Relaxed structures: MgZn3S3Te

A uniaxial stress strained MgZn3S3Te along [11-20]. Positive strain is tensile. Indices refer to the conventional cell of the ordered crystal (P3m1). The atoms and the rest of the lattice relaxed, so that the only stress is the imposed one.

MgZn3S3Te (P3m1), -1.5% uniaxial strain along [11-20], relaxed in PBEsol:
{"group": "Cm", "cell": {"a": 6.915, "b": 3.91, "c": 13.007, "beta": 90.06}, "sites": [["Mg", "2a", 0.4981, 0.5, 0.007], ["S", "2a", 0.001, 0, 0.3013], ["S", "2a", 0.3284, 0, 0.0695], ["S", "2a", 0.4992, 0.5, 0.8182], ["Te", "2a", 0.1717, 0.5, 0.5631], ["Zn", "2a", 0.0016, 0, 0.4781], ["Zn", "2a", 0.1677, 0.5, 0.7646], ["Zn", "2a", 0.3322, 0, 0.2482]]}

MgZn3S3Te (P3m1), +1.5% uniaxial strain along [11-20], relaxed in PBEsol:
{"group": "Cm", "cell": {"a": 6.834, "b": 4.029, "c": 12.926, "beta": 90.06}, "sites": [["Mg", "2a", 0.4978, 0.5, 0.008], ["S", "2a", 0.001, 0, 0.3006], ["S", "2a", 0.1614, 0.5, 0.0685], ["S", "2a", 0.4991, 0.5, 0.8179], ["Te", "2a", 0.3388, 0, 0.5623], ["Zn", "2a", 0.0019, 0, 0.4789], ["Zn", "2a", 0.1656, 0.5, 0.2484], ["Zn", "2a", 0.3342, 0, 0.7653]]}

MgZn3S3Te (P3m1), +3% uniaxial strain along [11-20], relaxed in PBEsol:
{"group": "Cm", "cell": {"a": 6.793, "b": 4.089, "c": 12.883, "beta": 90.13}, "sites": [["Mg", "2a", 0.4955, 0.5, 0.0085], ["S", "2a", 0.002, 0, 0.3002], ["S", "2a", 0.1559, 0.5, 0.068], ["S", "2a", 0.4982, 0.5, 0.8178], ["Te", "2a", 0.3447, 0, 0.562], ["Zn", "2a", 0.0042, 0, 0.4793], ["Zn", "2a", 0.1646, 0.5, 0.2485], ["Zn", "2a", 0.3349, 0, 0.7657]]}

MgZn3S3Te (P3m1), +3% uniaxial strain along [11-20], other dimensions held, relaxed in PBEsol:
{"group": "Cm", "cell": {"a": 6.875, "b": 4.089, "c": 12.966, "beta": 90.0}, "sites": [["Mg", "2a", 0.4973, 0.5, 0.9914], ["S", "2a", 0.0013, 0, 0.6994], ["S", "2a", 0.1596, 0.5, 0.9317], ["S", "2a", 0.4988, 0.5, 0.1821], ["Te", "2a", 0.3406, 0, 0.4384], ["Zn", "2a", 0.0026, 0, 0.5206], ["Zn", "2a", 0.1656, 0.5, 0.7516], ["Zn", "2a", 0.3342, 0, 0.2347]]}
